Relaxed structures: RbSiH2

In RbSiH2, a fraction x of the Rb atoms was replaced by Cs. Every composition used one cell of 8 atoms with 2 of these sites, and the atoms and the lattice relaxed.

RbSiH2 (C2), relaxed in optB88-vdW (VASP):
{"group": "C2", "cell": {"a": 11.615, "b": 5.363, "c": 7.932, "beta": 130.93}, "sites": [["H", "4c", 0.0098, 0.7652, 0.801], ["H", "4c", 0.1841, 0.4965, 0.3384], ["Rb", "4c", 0.2432, 0.0025, 0.2421], ["Si", "4c", 0.0081, 0.4891, 0.16]]}

RbSiH2 (C2), relaxed in r2SCAN+D4 (our DFT code):
{"group": "C2", "cell": {"a": 11.67, "b": 5.432, "c": 7.957, "beta": 131.09}, "sites": [["H", "4c", 0.009, 0.7603, 0.7994], ["H", "4c", 0.1838, 0.4978, 0.3373], ["Rb", "4c", 0.2417, 0.0036, 0.2408], ["Si", "4c", 0.0094, 0.4916, 0.1589]]}

RbSiH2 (C2), relaxed in mBEEF (VASP):
{"group": "C2", "cell": {"a": 11.69, "b": 5.652, "c": 8.004, "beta": 129.88}, "sites": [["H", "4c", 0.015, 0.7494, 0.8068], ["H", "4c", 0.179, 0.5055, 0.3277], ["Rb", "4c", 0.2389, 0.0056, 0.2404], ["Si", "4c", 0.0086, 0.4928, 0.1565]]}

CsRbSi2H4 (P1), relaxed in r2SCAN (our DFT code):
8
Lattice="4.0364 -3.1743 4.7191 3.9078 2.3588 4.3372 -8.1822 0.1859 -0.0074" pbc="T T T"
Cs -0.041 0.18 2.277
H -2.944 -0.352 2.91
H 2.289 0.919 4.304
Si -3.003 -0.216 4.441
H -2.622 1.279 4.413
Si 2.788 -0.505 4.626
H 2.679 -0.307 6.146
Rb -0.164 -0.712 6.885

CsRbSi2H4 (P1), relaxed in PBEsol (our DFT code):
8
Lattice="3.9772 -3.0722 4.6562 3.8899 2.3051 4.2606 -8.0845 0.1204 -0.0282" pbc="T T T"
Cs -0.04 0.175 2.242
H -2.872 -0.424 2.831
H 2.27 0.953 4.223
H -2.566 1.235 4.321
Si -2.939 -0.276 4.374
Si 2.752 -0.493 4.544
H 2.639 -0.279 6.076
Rb -0.157 -0.754 6.744

CsRbSi2H4 (P1), relaxed in mBEEF (VASP):
8
Lattice="3.9566 -3.0538 4.6628 3.9327 2.7292 4.5076 -8.2051 0.0434 0.0594" pbc="T T T"
Cs -0.052 0.108 2.281
H -3.014 -0.189 3.034
H 2.264 1.177 4.374
Si -3.05 -0.106 4.566
H -2.644 1.379 4.594
Si 2.777 -0.236 4.706
H 2.665 -0.051 6.223
Rb -0.221 -0.276 7.063

CsSiH2 (C2), relaxed in PBEsol (our DFT code):
{"group": "C2", "cell": {"a": 12.098, "b": 5.614, "c": 8.196, "beta": 131.76}, "sites": [["Cs", "4c", 0.2431, 0.0074, 0.24], ["H", "4c", 0.0049, 0.7534, 0.8015], ["H", "4c", 0.1843, 0.5019, 0.3303], ["Si", "4c", 0.0127, 0.4906, 0.1578]]}

CsSiH2 (C2), relaxed in optB88-vdW (VASP):
{"group": "C2", "cell": {"a": 12.149, "b": 5.642, "c": 8.226, "beta": 131.47}, "sites": [["Cs", "4c", 0.246, 0.0081, 0.2411], ["H", "4c", 0.0057, 0.7512, 0.8004], ["H", "4c", 0.1833, 0.5032, 0.3282], ["Si", "4c", 0.0136, 0.4909, 0.1593]]}

CsSiH2 (C2), relaxed in r2SCAN+D4 (our DFT code):
{"group": "C2", "cell": {"a": 12.229, "b": 5.73, "c": 8.281, "beta": 131.68}, "sites": [["Cs", "4c", 0.2443, 0.009, 0.2405], ["H", "4c", 0.0048, 0.7469, 0.8005], ["H", "4c", 0.1821, 0.5036, 0.3266], ["Si", "4c", 0.0141, 0.4938, 0.1572]]}

CsSiH2 (C2), relaxed in mBEEF (VASP):
{"group": "C2", "cell": {"a": 12.273, "b": 5.975, "c": 8.345, "beta": 130.12}, "sites": [["Cs", "4c", 0.2412, 0.0114, 0.241], ["H", "4c", 0.0116, 0.7364, 0.8093], ["H", "4c", 0.1751, 0.5104, 0.315], ["Si", "4c", 0.0121, 0.4951, 0.1536]]}
